Crystal record: Li4Se3S (P3m1)

This crystal was modelled from LiO (P63/mmc) by replacing O by S, then replacing 75% of the S by Se in an ordered pattern.

How was it computed?
r2SCAN: meta-GGA DFT (VASP), gave the structure
G0W0@PBE: many-body GW (VASP), at the r2SCAN geometry
PBEsol: plane-wave DFT (VASP), relaxed for itself

Computing times, on virtual CPUs of a shared server
Method | k-points | One run
r2SCAN (VASP) | 8×8×3 | not given
r2SCAN (GPAW) | 8×8×3 | 43 s on 2 CPUs
PBEsol (VASP) | 8×8×3 | not given
r2SCAN+rVV10 (VASP) | 8×8×3 | not given
PBE0@PBE (GPAW) | 4×4×2 | 34 s on 2 CPUs
G0W0@PBE (VASP) | 4×4×1 | not given
One run is the wall time to compute the 8-atom cell from scratch, at fixed geometry with those k-points, plus any analysis of its bands, orbitals and charges, which differs between methods.

The G0W0@PBE gap is rough, as its k-mesh is coarse. The formation energy's elemental references include the S8 molecule. In r2SCAN, the valence edge lies off the points of symmetry and was only roughly located, which at times puts the hole mass 10% or more off.

Where are the atoms?
The crystal is trigonal, P3m1 (No. 156), with a = 4.130 Å, c = 10.055 Å. Its sites are Li 1a (0, 0, 0.9944), 1a (0, 0, 0.5025), 1b (1/3, 2/3, 0.2462), 1c (2/3, 1/3, 0.7618); Se 1b (1/3, 2/3, 0.6349), 1c (2/3, 1/3, 0.1278), 1c (2/3, 1/3, 0.3694); S 1b (1/3, 2/3, 0.8629).

What is known of its stability?
At 0 K, PBEsol finds no imaginary vibration at the zone centre. Its r2SCAN energy of mixing from LiS and LiSe in the P63/mmc structure is +9 meV/atom.

What does the calculation predict?
Property | r2SCAN | G0W0@PBE | PBEsol
Band gap (eV) | 0.63 | 1.32 | 0.20
Formation energy (eV/atom) | −1.042 | n/a | −0.901
Volume per atom (Å³) | 18.56 | n/a | 18.02
Harmonic-mean electron mass (m_e) | 0.359 | n/a | n/a
Harmonic-mean hole mass (m_e) | 0.77 | n/a | n/a

In r2SCAN the gap is indirect; the valence edge is mainly Se p. The hybrid PBE0@PBE in the program GPAW disagrees on the band gap, giving 1.84 eV.